Relaxed structures: Zn2VSe4

Biaxial strain was applied to Zn2VSe4 in the (001) plane. Positive strain is tensile. The atoms and the rest of the lattice relaxed, so that the only stress is the imposed one.

Zn2VSe4 (I-4), -1.2% biaxial strain in the (001) plane, spin-polarized, relaxed in r2SCAN (VASP):
{"group": "I-4", "cell": {"a": 5.509, "c": 11.08}, "sites": [["Se", "8g", 0.2306, 0.747, 0.3734], ["V", "2b", 0, 0, 0.5], ["Zn", "2a", 0, 0, 0], ["Zn", "2d", 0, 0.5, 0.75]]}

Zn2VSe4 (I-4), -1.2% biaxial strain in the (001) plane, spin-polarized, relaxed in PBEsol (VASP):
{"group": "I-4", "cell": {"a": 5.428, "c": 10.904}, "sites": [["Se", "8g", 0.222, 0.7407, 0.3702], ["V", "2b", 0, 0, 0.5], ["Zn", "2a", 0, 0, 0], ["Zn", "2d", 0, 0.5, 0.75]]}

Zn2VSe4 (I-4), +1.2% biaxial strain in the (001) plane, spin-polarized, relaxed in r2SCAN (VASP):
{"group": "I-4", "cell": {"a": 5.642, "c": 10.787}, "sites": [["Se", "8g", 0.2336, 0.7509, 0.3742], ["V", "2b", 0, 0, 0.5], ["Zn", "2a", 0, 0, 0], ["Zn", "2d", 0, 0.5, 0.75]]}

Zn2VSe4 (I-4), +1.2% biaxial strain in the (001) plane, spin-polarized, relaxed in PBEsol (VASP):
{"group": "I-4", "cell": {"a": 5.56, "c": 10.606}, "sites": [["Se", "8g", 0.2254, 0.7447, 0.3711], ["V", "2b", 0, 0, 0.5], ["Zn", "2a", 0, 0, 0], ["Zn", "2d", 0, 0.5, 0.75]]}

Zn2VSe4 (I-4), +2.4% biaxial strain in the (001) plane, spin-polarized, relaxed in r2SCAN (VASP):
{"group": "I-4", "cell": {"a": 5.709, "c": 10.649}, "sites": [["Se", "8g", 0.2352, 0.753, 0.3747], ["V", "2b", 0, 0, 0.5], ["Zn", "2a", 0, 0, 0], ["Zn", "2d", 0, 0.5, 0.75]]}

Zn2VSe4 (I-4), +2.4% biaxial strain in the (001) plane, spin-polarized, relaxed in PBEsol (VASP):
{"group": "I-4", "cell": {"a": 5.626, "c": 10.461}, "sites": [["Se", "8g", 0.2271, 0.7468, 0.3715], ["V", "2b", 0, 0, 0.5], ["Zn", "2a", 0, 0, 0], ["Zn", "2d", 0, 0.5, 0.75]]}

Zn2VSe4 (I-4), +2.4% biaxial strain in the (001) plane, other dimensions held, spin-polarized, relaxed in r2SCAN (VASP):
{"group": "I-4", "cell": {"a": 5.709, "c": 10.929}, "sites": [["Se", "8g", 0.2381, 0.7564, 0.3767], ["V", "2b", 0, 0, 0.5], ["Zn", "2a", 0, 0, 0], ["Zn", "2d", 0, 0.5, 0.75]]}

Zn2VSe4 (I-4), +2.4% biaxial strain in the (001) plane, other dimensions held, spin-polarized, relaxed in PBEsol (VASP):
{"group": "I-4", "cell": {"a": 5.626, "c": 10.753}, "sites": [["Se", "8g", 0.2302, 0.7506, 0.3738], ["V", "2b", 0, 0, 0.5], ["Zn", "2a", 0, 0, 0], ["Zn", "2d", 0, 0.5, 0.75]]}
